Relaxed structures: MnPd3Zn4

Biaxial strain was applied to MnPd3Zn4 in the (001) plane. Positive strain is tensile. The atoms and the rest of the lattice relaxed, so that the only stress is the imposed one.

MnPd3Zn4 (P4/mmm), -2% biaxial strain in the (001) plane, spin-polarized, relaxed in PBEsol (VASP):
{"group": "P4/mmm", "cell": {"a": 2.992, "c": 12.038}, "sites": [["Mn", "1a", 0, 0, 0], ["Pd", "1b", 0, 0, 0.5], ["Pd", "2g", 0, 0, 0.2469], ["Zn", "2h", 0.5, 0.5, 0.1208], ["Zn", "2h", 0.5, 0.5, 0.3728]]}

MnPd3Zn4 (P4/mmm), -1% biaxial strain in the (001) plane, spin-polarized, relaxed in PBEsol (VASP):
{"group": "P4/mmm", "cell": {"a": 3.023, "c": 11.807}, "sites": [["Mn", "1a", 0, 0, 0], ["Pd", "1b", 0, 0, 0.5], ["Pd", "2g", 0, 0, 0.2463], ["Zn", "2h", 0.5, 0.5, 0.1207], ["Zn", "2h", 0.5, 0.5, 0.3727]]}

MnPd3Zn4 (P4/mmm), +1% biaxial strain in the (001) plane, spin-polarized, relaxed in PBEsol (VASP):
{"group": "P4/mmm", "cell": {"a": 3.084, "c": 11.461}, "sites": [["Mn", "1a", 0, 0, 0], ["Pd", "1b", 0, 0, 0.5], ["Pd", "2g", 0, 0, 0.2451], ["Zn", "2h", 0.5, 0.5, 0.1211], ["Zn", "2h", 0.5, 0.5, 0.3725]]}

MnPd3Zn4 (P4/mmm), +2% biaxial strain in the (001) plane, spin-polarized, relaxed in PBEsol (VASP):
{"group": "P4/mmm", "cell": {"a": 3.114, "c": 11.329}, "sites": [["Mn", "1a", 0, 0, 0], ["Pd", "1b", 0, 0, 0.5], ["Pd", "2g", 0, 0, 0.2447], ["Zn", "2h", 0.5, 0.5, 0.1216], ["Zn", "2h", 0.5, 0.5, 0.3726]]}

MnPd3Zn4 (P4/mmm), +2% biaxial strain in the (001) plane, other dimensions held, spin-polarized, relaxed in PBEsol (VASP):
{"group": "P4/mmm", "cell": {"a": 3.114, "c": 11.611}, "sites": [["Mn", "1a", 0, 0, 0], ["Pd", "1b", 0, 0, 0.5], ["Pd", "2g", 0, 0, 0.2454], ["Zn", "2h", 0.5, 0.5, 0.1223], ["Zn", "2h", 0.5, 0.5, 0.3728]]}
